Crystal record: Mo3Pt12Al (P4/mmm)

This crystal was modelled from Cr3Pt12Al (P4/mmm) by replacing Cr by Mo.

How was it computed?
The geometry is from PBEsol (our DFT code, 420 eV cutoff) under symmetry constraints. Single-point runs followed with the hybrid HSE06 (our DFT code) and OFR2 (VASP). Values from the machine-learned potential PET-OMat-S follow a separate relaxation.

Computing times, on virtual CPUs of a shared AMD EPYC server
Method | k-points | One run
PBEsol (our DFT code) | 8×8×2 | 1.8 min on 1 CPU
OFR2 (VASP) | 8×8×2 | not given
r2SCAN (VASP) | 8×8×2 | not given
HSE06 (our DFT code) | 8×8×2 | 86 s on 16 CPUs
HISS (our DFT code) | 8×8×2 | 94 s on 16 CPUs
PET-OMat-S | n/a | under 1 s on 1 CPU
PBEsol+DMFT (w2dynamics) | 10×10×2 | not given
One run is the wall time to compute the 16-atom cell from scratch, at fixed geometry with those k-points, plus any analysis of its bands, orbitals and charges, which differs between methods. DMFT's k-points and times are for primitive cells, which can have fewer atoms, and one run covers its bands and all the iterations of its loop.

HSE06 tends to make a metal's bands too wide and its moments too large, so a GGA is often nearer to measurement. OFR2 is an orbital-free form of r2SCAN, made for metals, which takes the density's Laplacian in place of the kinetic energy density. The density of states is a broadened average over interpolated bands, and can be 20% or more from the value at the Fermi level itself. The spins were started parallel, and another order may lie lower.

Where are the atoms?
data_Mo3Pt12Al
_symmetry_space_group_name_H-M 'P4/mmm'
_symmetry_Int_Tables_number 123
_cell_length_a 3.906
_cell_length_b 3.906
_cell_length_c 15.683
_cell_angle_alpha 90
_cell_angle_beta 90
_cell_angle_gamma 90
loop_
_atom_site_label
_atom_site_fract_x
_atom_site_fract_y
_atom_site_fract_z
Al1 0 0 0.5
Mo1 0 0 0
Mo2 0 0 0.2523
Pt1 0.5 0.5 0
Pt2 0.5 0.5 0.5
Pt3 0.5 0.5 0.2507
Pt4 0 0.5 0.1259
Pt5 0 0.5 0.3746

What does the calculation predict?
Formation energy (eV/atom): PBEsol gives −0.298, PET-OMat-S gives −0.304
Spin moment per atom (μB): PBEsol gives 0.27, HSE06 gives 0.35, OFR2 gives 0.30
Volume per atom (Å³): PBEsol gives 14.96, PET-OMat-S gives 15.47
Bulk modulus (GPa): PET-OMat-S gives 237
Density of states within 0.4 eV of E_F (states/eV per atom): PBEsol gives 0.95, HSE06 gives 0.48, OFR2 gives 0.86

It has no band gap in PBEsol, and the states at the Fermi level are mainly Pt d and Mo d. It has none in HSE06 or HISS either. Dynamical mean-field theory (PBEsol+DMFT in w2dynamics; U = 3.2 eV and J = 0.53 eV on Mo d) describes the paramagnet at 600 K. Such results depend on U and J. The paramagnet is a metal whose quasiparticles are damped, so its mass enhancement is rough. It has a mass enhancement of 1.4 and unscreened d moments of up to 1.0 μB.

What is known of its stability?
At 0 K, PET-OMat-S finds no imaginary vibration in a supercell of 64 atoms.